Relaxed structures: K2InBiCl6

In K2InBiCl6, one K atom in 8 (site 2 of 2) was replaced by Sr or Ba. All runs used one cell of 40 atoms, in which the atoms and the lattice relaxed.

K2InBiCl6 (R3), relaxed in r2SCAN:
{"group": "R3", "cell": {"a": 7.718, "c": 19.802}, "sites": [["Bi", "3a", 0, 0, 0.3008], ["Cl", "9b", 0.0209, 0.7357, 0.3867], ["Cl", "9b", 0.0572, 0.3423, 0.8953], ["In", "3a", 0, 0, 0.7925], ["K", "3a", 0, 0, 0.0002], ["K", "3a", 0, 0, 0.5104]]}

K2InBiCl6 (R3), relaxed in PBEsol:
{"group": "R3", "cell": {"a": 7.625, "c": 19.725}, "sites": [["Bi", "3a", 0, 0, 0.6995], ["Cl", "9b", 0.0055, 0.3913, 0.4384], ["Cl", "9b", 0.0708, 0.6937, 0.2801], ["In", "3a", 0, 0, 0.206], ["K", "3a", 0, 0, 0.4904], ["K", "3a", 0, 0, 0.9986]]}

K2InBiCl6 (R3), relaxed in r2SCAN+D3(BJ):
{"group": "R3", "cell": {"a": 7.709, "c": 19.293}, "sites": [["Bi", "3a", 0, 0, 0.7], ["Cl", "9b", 0.0071, 0.3897, 0.4396], ["Cl", "9b", 0.0675, 0.684, 0.2789], ["In", "3a", 0, 0, 0.2091], ["K", "3a", 0, 0, 0.4866], ["K", "3a", 0, 0, 0.9985]]}

Sr substituting for K (site 2 of 2) in K2InBiCl6 (R3), 1 in 8, spin-polarized, relaxed in r2SCAN:
{"group": "R3", "cell": {"a": 15.317, "c": 20.179}, "sites": [["Bi", "3a", 0, 0, 0.6968], ["Bi", "9b", 0.165, 0.3357, 0.0329], ["Cl", "9b", 0.0023, 0.8283, 0.4325], ["Cl", "9b", 0.0103, 0.6416, 0.6184], ["Cl", "9b", 0.0217, 0.3547, 0.1033], ["Cl", "9b", 0.0237, 0.202, 0.9525], ["Cl", "9b", 0.0308, 0.854, 0.1069], ["Cl", "9b", 0.1401, 0.0063, 0.5933], ["Cl", "9b", 0.1662, 0.1313, 0.7797], ["Cl", "9b", 0.1725, 0.4742, 0.9454], ["In", "3a", 0, 0, 0.2091], ["In", "9b", 0.0003, 0.498, 0.2049], ["K", "3a", 0, 0, 0.0067], ["K", "9b", 0.0064, 0.5068, 0.4932], ["K", "9b", 0.1689, 0.3387, 0.3348], ["Sr", "3a", 0, 0, 0.4936]]}

Sr substituting for K (site 2 of 2) in K2InBiCl6 (R3), 1 in 8, spin-polarized, relaxed in PBEsol (doubtful):
{"group": "R3", "cell": {"a": 15.141, "c": 20.018}, "sites": [["Bi", "3a", 0, 0, 0.6987], ["Bi", "9b", 0.1646, 0.3353, 0.0325], ["Cl", "9b", 0.0005, 0.3081, 0.438], ["Cl", "9b", 0.0011, 0.8271, 0.4384], ["Cl", "9b", 0.0071, 0.1397, 0.6022], ["Cl", "9b", 0.0136, 0.644, 0.6166], ["Cl", "9b", 0.0191, 0.2025, 0.9485], ["Cl", "9b", 0.0315, 0.8584, 0.1056], ["Cl", "9b", 0.1634, 0.1344, 0.7746], ["Cl", "9b", 0.177, 0.4779, 0.9454], ["In", "3a", 0, 0, 0.2053], ["In", "9b", 0.1672, 0.3352, 0.5366], ["K", "3a", 0, 0, 0.0011], ["K", "9b", 0.0016, 0.5021, 0.4933], ["K", "9b", 0.1669, 0.8321, 0.3336], ["Sr", "3a", 0, 0, 0.4984]]}

Sr substituting for K (site 2 of 2) in K2InBiCl6 (R3), 1 in 8, spin-polarized, relaxed in r2SCAN+D3(BJ):
{"group": "R3", "cell": {"a": 15.282, "c": 19.732}, "sites": [["Bi", "3a", 0, 0, 0.6976], ["Bi", "9b", 0.1635, 0.3345, 0.0335], ["Cl", "9b", 0.0011, 0.3134, 0.4375], ["Cl", "9b", 0.0025, 0.8279, 0.4315], ["Cl", "9b", 0.0115, 0.6421, 0.618], ["Cl", "9b", 0.0226, 0.1997, 0.9514], ["Cl", "9b", 0.0306, 0.8553, 0.1093], ["Cl", "9b", 0.1426, 0.0118, 0.5922], ["Cl", "9b", 0.167, 0.1293, 0.7821], ["Cl", "9b", 0.1694, 0.471, 0.9437], ["In", "3a", 0, 0, 0.2106], ["In", "9b", 0.002, 0.4984, 0.2075], ["K", "3a", 0, 0, 0.0061], ["K", "9b", 0.008, 0.5087, 0.4906], ["K", "9b", 0.168, 0.8305, 0.3342], ["Sr", "3a", 0, 0, 0.4911]]}

Ba substituting for K (site 2 of 2) in K2InBiCl6 (R3), 1 in 8, spin-polarized, relaxed in r2SCAN:
{"group": "R3", "cell": {"a": 15.377, "c": 20.263}, "sites": [["Ba", "3a", 0, 0, 0.4889], ["Bi", "3a", 0, 0, 0.6989], ["Bi", "9b", 0.0003, 0.5, 0.6983], ["Cl", "9b", 0.001, 0.812, 0.4361], ["Cl", "9b", 0.0024, 0.1389, 0.5991], ["Cl", "9b", 0.0073, 0.6414, 0.615], ["Cl", "9b", 0.0263, 0.2029, 0.9492], ["Cl", "9b", 0.0268, 0.8549, 0.1028], ["Cl", "9b", 0.0274, 0.3552, 0.1033], ["Cl", "9b", 0.1662, 0.134, 0.7808], ["Cl", "9b", 0.1776, 0.4786, 0.9493], ["In", "3a", 0, 0, 0.2062], ["In", "9b", 0.1687, 0.3378, 0.5395], ["K", "3a", 0, 0, 0.0013], ["K", "9b", 0.0032, 0.5031, 0.4925], ["K", "9b", 0.1685, 0.3406, 0.3356]]}

Ba substituting for K (site 2 of 2) in K2InBiCl6 (R3), 1 in 8, spin-polarized, relaxed in PBEsol (doubtful):
{"group": "R3", "cell": {"a": 15.179, "c": 20.118}, "sites": [["Ba", "3a", 0, 0, 0.4939], ["Bi", "3a", 0, 0, 0.7006], ["Bi", "9b", 0.001, 0.4991, 0.6981], ["Cl", "9b", 0.0007, 0.8138, 0.4392], ["Cl", "9b", 0.0124, 0.1431, 0.6071], ["Cl", "9b", 0.013, 0.6441, 0.6143], ["Cl", "9b", 0.0196, 0.2018, 0.9465], ["Cl", "9b", 0.0285, 0.8589, 0.1036], ["Cl", "9b", 0.0304, 0.361, 0.1051], ["Cl", "9b", 0.1635, 0.1355, 0.7752], ["Cl", "9b", 0.1796, 0.4795, 0.9478], ["In", "3a", 0, 0, 0.2041], ["In", "9b", 0.1687, 0.8309, 0.5371], ["K", "3a", 0, 0, 0.9986], ["K", "9b", 0.0001, 0.4995, 0.493], ["K", "9b", 0.1679, 0.336, 0.3338]]}

Ba substituting for K (site 2 of 2) in K2InBiCl6 (R3), 1 in 8, spin-polarized, relaxed in r2SCAN+D3(BJ):
{"group": "R3", "cell": {"a": 15.398, "c": 19.554}, "sites": [["Ba", "3a", 0, 0, 0.4793], ["Bi", "3a", 0, 0, 0.6979], ["Bi", "9b", 0.0004, 0.5013, 0.7003], ["Cl", "9b", 0.0033, 0.6389, 0.6136], ["Cl", "9b", 0.0039, 0.8087, 0.4395], ["Cl", "9b", 0.0221, 0.854, 0.1026], ["Cl", "9b", 0.0275, 0.3549, 0.1069], ["Cl", "9b", 0.029, 0.2047, 0.9478], ["Cl", "9b", 0.14, 0.0084, 0.594], ["Cl", "9b", 0.1672, 0.1298, 0.7839], ["Cl", "9b", 0.18, 0.4807, 0.9515], ["In", "3a", 0, 0, 0.2044], ["In", "9b", 0.1661, 0.3347, 0.5445], ["K", "3a", 0, 0, 0.9947], ["K", "9b", 0.0067, 0.5061, 0.4882], ["K", "9b", 0.1664, 0.3392, 0.335]]}
